Relaxed structures: ZrNb2VN4

In ZrNb2VN4, one Nb atom in 8 (site 1 of 2) was replaced by Ti or W. All runs used one cell of 32 atoms, in which the atoms and the lattice relaxed.

ZrNb2VN4 (Pmm2), relaxed in r2SCAN+SOC:
{"group": "Pmm2", "cell": {"a": 2.976, "b": 5.47, "c": 5.164}, "sites": [["N", "2g", 0, 0.2384, 0], ["N", "2h", 0.5, 0.2384, 0.5001], ["Nb", "1b", 0, 0.5, 0.3364], ["Nb", "1c", 0.5, 0, 0.1699], ["V", "1a", 0, 0, 0.6618], ["Zr", "1d", 0.5, 0.5, 0.8318]]}

Ti substituting for Nb (site 1 of 2) in ZrNb2VN4 (Pmm2), 1 in 8, relaxed in r2SCAN:
{"group": "Fmm2", "cell": {"a": 10.898, "b": 11.899, "c": 10.31}, "sites": [["N", "8d", 0.1297, 0, 0.7488], ["N", "8d", 0.1308, 0, 0.2503], ["N", "16e", 0.1294, 0.1242, 0.5003], ["N", "16e", 0.1307, 0.2499, 0.2499], ["N", "16e", 0.1312, 0.1246, 0.9999], ["Nb", "4a", 0, 0, 0.082], ["Nb", "8c", 0, 0.2498, 0.5812], ["Nb", "16e", 0.2489, 0.1247, 0.6649], ["Ti", "4a", 0, 0, 0.5843], ["V", "8b", 0.25, 0.25, 0.4192], ["V", "8d", 0.2485, 0, 0.4193], ["Zr", "8c", 0, 0.1249, 0.834], ["Zr", "8c", 0, 0.1256, 0.334]]}

Ti substituting for Nb (site 1 of 2) in ZrNb2VN4 (Pmm2), 1 in 8, relaxed in PBEsol:
{"group": "Fmm2", "cell": {"a": 10.787, "b": 11.831, "c": 10.254}, "sites": [["N", "8d", 0.1299, 0, 0.7494], ["N", "8d", 0.1308, 0, 0.2505], ["N", "16e", 0.1297, 0.1242, 0.5001], ["N", "16e", 0.1306, 0.2499, 0.2503], ["N", "16e", 0.131, 0.1247, 0.9996], ["Nb", "4a", 0, 0, 0.0823], ["Nb", "8c", 0, 0.2497, 0.5817], ["Nb", "16e", 0.249, 0.1248, 0.6653], ["Ti", "4a", 0, 0, 0.5836], ["V", "8b", 0.25, 0.25, 0.4184], ["V", "8d", 0.2487, 0, 0.4184], ["Zr", "8c", 0, 0.1248, 0.8336], ["Zr", "8c", 0, 0.1252, 0.3344]]}

Ti substituting for Nb (site 1 of 2) in ZrNb2VN4 (Pmm2), 1 in 8, relaxed in r2SCAN+SOC:
{"group": "Fmm2", "cell": {"a": 10.897, "b": 11.9, "c": 10.31}, "sites": [["N", "8d", 0.1297, 0, 0.7487], ["N", "8d", 0.1308, 0, 0.2503], ["N", "16e", 0.1294, 0.1241, 0.5003], ["N", "16e", 0.1307, 0.2499, 0.2499], ["N", "16e", 0.1312, 0.1246, 0.9999], ["Nb", "4a", 0, 0, 0.082], ["Nb", "8c", 0, 0.2498, 0.5812], ["Nb", "16e", 0.2489, 0.1247, 0.6649], ["Ti", "4a", 0, 0, 0.5843], ["V", "8b", 0.25, 0.25, 0.4192], ["V", "8d", 0.2486, 0, 0.4193], ["Zr", "8c", 0, 0.1249, 0.834], ["Zr", "8c", 0, 0.1256, 0.334]]}

W substituting for Nb (site 1 of 2) in ZrNb2VN4 (Pmm2), 1 in 8, relaxed in r2SCAN:
{"group": "Fmm2", "cell": {"a": 10.951, "b": 11.866, "c": 10.311}, "sites": [["N", "8d", 0.1291, 0, 0.7466], ["N", "8d", 0.1311, 0, 0.2505], ["N", "16e", 0.1291, 0.1217, 0.5018], ["N", "16e", 0.1307, 0.2498, 0.2503], ["N", "16e", 0.131, 0.1257, 0.9996], ["Nb", "4a", 0, 0, 0.0818], ["Nb", "8c", 0, 0.2486, 0.5817], ["Nb", "16e", 0.2496, 0.1251, 0.1651], ["V", "8b", 0.25, 0.25, 0.4182], ["V", "8d", 0.2493, 0, 0.9192], ["W", "4a", 0, 0, 0.5818], ["Zr", "8c", 0, 0.1246, 0.3352], ["Zr", "8c", 0, 0.1249, 0.8334]]}

W substituting for Nb (site 1 of 2) in ZrNb2VN4 (Pmm2), 1 in 8, relaxed in PBEsol:
{"group": "Fmm2", "cell": {"a": 10.828, "b": 11.809, "c": 10.26}, "sites": [["N", "8d", 0.1289, 0, 0.7471], ["N", "8d", 0.1311, 0, 0.2509], ["N", "16e", 0.129, 0.1216, 0.5015], ["N", "16e", 0.1306, 0.2498, 0.2508], ["N", "16e", 0.131, 0.1258, 0.9993], ["Nb", "4a", 0, 0, 0.0821], ["Nb", "8c", 0, 0.2487, 0.582], ["Nb", "16e", 0.2496, 0.1251, 0.1654], ["V", "8b", 0.25, 0.25, 0.4175], ["V", "8d", 0.2489, 0, 0.9182], ["W", "4a", 0, 0, 0.582], ["Zr", "8c", 0, 0.1245, 0.3349], ["Zr", "8c", 0, 0.125, 0.8334]]}

W substituting for Nb (site 1 of 2) in ZrNb2VN4 (Pmm2), 1 in 8, relaxed in r2SCAN+SOC:
{"group": "Fmm2", "cell": {"a": 10.949, "b": 11.868, "c": 10.312}, "sites": [["N", "8d", 0.1291, 0, 0.7466], ["N", "8d", 0.1311, 0, 0.2505], ["N", "16e", 0.1291, 0.1217, 0.5018], ["N", "16e", 0.1307, 0.2498, 0.2503], ["N", "16e", 0.131, 0.1257, 0.9996], ["Nb", "4a", 0, 0, 0.0818], ["Nb", "8c", 0, 0.2486, 0.5816], ["Nb", "16e", 0.2496, 0.1251, 0.1651], ["V", "8b", 0.25, 0.25, 0.4183], ["V", "8d", 0.2491, 0, 0.9192], ["W", "4a", 0, 0, 0.5818], ["Zr", "8c", 0, 0.1246, 0.3352], ["Zr", "8c", 0, 0.1249, 0.8334]]}
